PNbO4 (Cmmm)

This crystal was built from BiNbO4 (Cmmm; itself made from VO2 by substitution) by replacing Bi by P.

PBEsol: plane-wave DFT (Quantum ESPRESSO), gave the structure
SevenNet-l3i5: machine-learned potential, relaxed for itself

Computing times, on virtual CPUs of a shared Intel Xeon (Granite Rapids) server
Method | k-points | One run
PBEsol (Quantum ESPRESSO) | 7×7×11 | 92 s on 4 CPUs
r2SCAN (our DFT code) | 7×7×11 | not given
SevenNet-l3i5 | n/a | under 1 s on 1 CPU
One run is the wall time to compute the 6-atom cell from scratch, at fixed geometry with those k-points, plus any analysis of its bands, orbitals and charges, which differs between methods.

A machine-learned potential finds that this structure, once disturbed, distorts and gains at least 8 meV per atom. The density of states is a broadened average over interpolated bands, and can be 20% or more from the value at the Fermi level itself. The orbitals' densities at the program's own Fermi level add up to more than the PBEsol density of states. Two such values in three are over 10% too low, and some by half. The formation energy's elemental references include orthorhombic P.

data_PNbO4
_symmetry_space_group_name_H-M 'Cmmm'
_symmetry_Int_Tables_number 65
_cell_length_a 6.504
_cell_length_b 6.532
_cell_length_c 2.656
_cell_angle_alpha 90
_cell_angle_beta 90
_cell_angle_gamma 90
loop_
_atom_site_label
_atom_site_fract_x
_atom_site_fract_y
_atom_site_fract_z
O1 0.3229 0 0
O2 0 0.247 0.5
Nb1 0 0 0
P1 0 0.5 0.5

At 0 K, SevenNet-l3i5 finds no imaginary vibration at the zone centre.

Property | Method and value
Formation energy (eV/atom) | PBEsol gives −2.118, SevenNet-l3i5 gives −1.935
Volume per atom (Å³) | PBEsol gives 9.40, SevenNet-l3i5 gives 9.96
Bulk modulus (GPa) | SevenNet-l3i5 gives 290
Density of states at E_F (states/eV per atom) | PBEsol gives 0.08

It has no band gap in PBEsol, and the states at the Fermi level are mainly Nb d.